Relaxed structures: PbSn2ZnTe4

In PbSn2ZnTe4, every Te atom was replaced by S or Se. Each began in the structure of PbSn2ZnTe4, and the atoms and the lattice relaxed within its symmetry.

PbSn2ZnTe4 (P4mm), unstable to distortion according to a learned potential, relaxed in SOGGA (VASP):
{"group": "P4mm", "cell": {"a": 4.362, "c": 12.272}, "sites": [["Pb", "1b", 0.5, 0.5, 0.4978], ["Sn", "1a", 0, 0, 0.7509], ["Sn", "1b", 0.5, 0.5, 0.0071], ["Te", "1a", 0, 0, 0.0103], ["Te", "1a", 0, 0, 0.4823], ["Te", "1b", 0.5, 0.5, 0.2467], ["Te", "1b", 0.5, 0.5, 0.7545], ["Zn", "1a", 0, 0, 0.2504]]}

PbSn2ZnS4 (P4mm), unstable to distortion according to a learned potential, relaxed in PBEsol (VASP):
{"group": "P4mm", "cell": {"a": 4.017, "c": 11.252}, "sites": [["Pb", "1b", 0.5, 0.5, 0.4902], ["S", "1a", 0, 0, 0.0209], ["S", "1a", 0, 0, 0.4544], ["S", "1b", 0.5, 0.5, 0.2452], ["S", "1b", 0.5, 0.5, 0.7632], ["Sn", "1a", 0, 0, 0.7644], ["Sn", "1b", 0.5, 0.5, 0.0163], ["Zn", "1a", 0, 0, 0.2454]]}

PbSn2ZnS4 (P4mm), unstable to distortion according to a learned potential, relaxed in SOGGA (VASP):
{"group": "P4mm", "cell": {"a": 3.989, "c": 11.183}, "sites": [["Pb", "1b", 0.5, 0.5, 0.4917], ["S", "1a", 0, 0, 0.0196], ["S", "1a", 0, 0, 0.4549], ["S", "1b", 0.5, 0.5, 0.2456], ["S", "1b", 0.5, 0.5, 0.7652], ["Sn", "1a", 0, 0, 0.7624], ["Sn", "1b", 0.5, 0.5, 0.0158], ["Zn", "1a", 0, 0, 0.2448]]}

PbSn2ZnSe4 (P4mm), unstable to distortion according to a learned potential, relaxed in PBEsol (VASP):
{"group": "P4mm", "cell": {"a": 4.168, "c": 11.612}, "sites": [["Pb", "1b", 0.5, 0.5, 0.4942], ["Se", "1a", 0, 0, 0.0175], ["Se", "1a", 0, 0, 0.4671], ["Se", "1b", 0.5, 0.5, 0.2457], ["Se", "1b", 0.5, 0.5, 0.7572], ["Sn", "1a", 0, 0, 0.7579], ["Sn", "1b", 0.5, 0.5, 0.0118], ["Zn", "1a", 0, 0, 0.2487]]}

PbSn2ZnSe4 (P4mm), unstable to distortion according to a learned potential, relaxed in SOGGA (VASP):
{"group": "P4mm", "cell": {"a": 4.142, "c": 11.54}, "sites": [["Pb", "1b", 0.5, 0.5, 0.4952], ["Se", "1a", 0, 0, 0.0171], ["Se", "1a", 0, 0, 0.4677], ["Se", "1b", 0.5, 0.5, 0.2461], ["Se", "1b", 0.5, 0.5, 0.7583], ["Sn", "1a", 0, 0, 0.756], ["Sn", "1b", 0.5, 0.5, 0.0115], ["Zn", "1a", 0, 0, 0.248]]}
